Relaxed structures: TaNbO5

In TaNbO5, a fraction x of the Nb atoms was replaced by V. Every composition used one cell of 14 atoms with 2 of these sites, and the atoms and the lattice relaxed.

Ta2NbVO10 (Pm), relaxed in HSE06 (VASP):
{"group": "Pm", "cell": {"a": 5.639, "b": 6.557, "c": 6.39, "beta": 92.73}, "sites": [["Nb", "1a", 0.0943, 0, 0.7222], ["O", "1a", 0.1789, 0, 0.4104], ["O", "1a", 0.7988, 0, 0.591], ["O", "1a", 0.9891, 0, 0.9982], ["O", "1b", 0.3294, 0.5, 0.1093], ["O", "1b", 0.5349, 0.5, 0.4965], ["O", "1b", 0.7051, 0.5, 0.9263], ["O", "2c", 0.2552, 0.2526, 0.7537], ["O", "2c", 0.7258, 0.254, 0.2433], ["Ta", "1a", 0.8815, 0, 0.2782], ["Ta", "1b", 0.4272, 0.5, 0.7624], ["V", "1b", 0.5989, 0.5, 0.2116]]}

Ta2NbVO10 (Pm), relaxed in PBEsol (VASP):
{"group": "Pm", "cell": {"a": 5.537, "b": 6.627, "c": 6.381, "beta": 92.67}, "sites": [["Nb", "1a", 0.0961, 0, 0.7215], ["O", "1a", 0.1852, 0, 0.4087], ["O", "1a", 0.7911, 0, 0.5885], ["O", "1a", 0.9843, 0, 0.9967], ["O", "1b", 0.323, 0.5, 0.0993], ["O", "1b", 0.5246, 0.5, 0.4938], ["O", "1b", 0.7152, 0.5, 0.9242], ["O", "2c", 0.2603, 0.2492, 0.7551], ["O", "2c", 0.7287, 0.2564, 0.2436], ["Ta", "1a", 0.8792, 0, 0.2801], ["Ta", "1b", 0.4261, 0.5, 0.7718], ["V", "1b", 0.5973, 0.5, 0.218]]}

Ta2NbVO10 (Pm), relaxed in r2SCAN (VASP):
{"group": "Pm", "cell": {"a": 5.376, "b": 6.678, "c": 6.426, "beta": 92.73}, "sites": [["Nb", "1a", 0.0948, 0, 0.723], ["O", "1a", 0.1915, 0, 0.4082], ["O", "1a", 0.7841, 0, 0.5862], ["O", "1a", 0.981, 0, 0.9958], ["O", "1b", 0.3167, 0.5, 0.1002], ["O", "1b", 0.5259, 0.5, 0.4945], ["O", "1b", 0.7217, 0.5, 0.9241], ["O", "2c", 0.2602, 0.2491, 0.7554], ["O", "2c", 0.7303, 0.2574, 0.2436], ["Ta", "1a", 0.8792, 0, 0.279], ["Ta", "1b", 0.427, 0.5, 0.7708], ["V", "1b", 0.5972, 0.5, 0.2203]]}
